Computed properties of SnBiF (P-6m2)

SnBiF was built from SnAsF (P3m1; itself made from SnS2 by substitution) by replacing As by Sb, then replacing Sb by Bi.

GPAW relaxed the cell in PBEsol, with GPAW's PBE PAW data sets, plane waves to 600 eV, Gaussian smearing of 0.1 eV. That geometry also served for r2SCAN (VASP). A copy was also relaxed with the machine-learned potential PET-MAD-S 1.6.

Computing times, on virtual CPUs of a shared server
Method | k-points | One run
PBEsol (GPAW) | 9×9×11 | 59 s on 2 CPUs
r2SCAN (VASP) | 9×9×11 | not given
PET-MAD-S 1.6 | n/a | under 1 s on 1 CPU
One run is the wall time to compute the 3-atom cell from scratch, at fixed geometry with those k-points, plus any analysis of its bands, orbitals and charges, which differs between methods.

A machine-learned potential finds that this structure, once disturbed, distorts and gains at least 98 meV per atom. The density of states is a broadened average over interpolated bands, and can be 20% or more from the value at the Fermi level itself. The Fermi velocity is from interpolated bands, which at times puts it 10 to 20% too low.

The crystal is hexagonal (P-6m2). Its primitive cell in POSCAR format:
SnBiF
1.0
4.6338 0 0
-2.3169 4.013 0
0 0 3.4524
F Bi Sn
1 1 1
Direct
0.6667 0.3333 0.8333
0.3333 0.6667 0.3333
0 0 0.8333

Property | Method and value
Formation energy (eV/atom) | PBEsol gives −0.780, PET-MAD-S 1.6 gives −0.745
Volume per atom (Å³) | PBEsol gives 21.40, PET-MAD-S 1.6 gives 21.78
Density of states at E_F (states/eV per atom) | PBEsol gives 0.49, r2SCAN gives 0.43
Highest phonon at Γ (cm⁻¹) | PET-MAD-S 1.6 gives 116
Mean Fermi velocity (10⁵ m/s) | PBEsol gives 7.1, r2SCAN gives 7.9

It has no band gap in PBEsol.

At 0 K, local-orbital WC in the program SIESTA finds it unstable, with imaginary vibration at the zone centre (down to 77i cm⁻¹).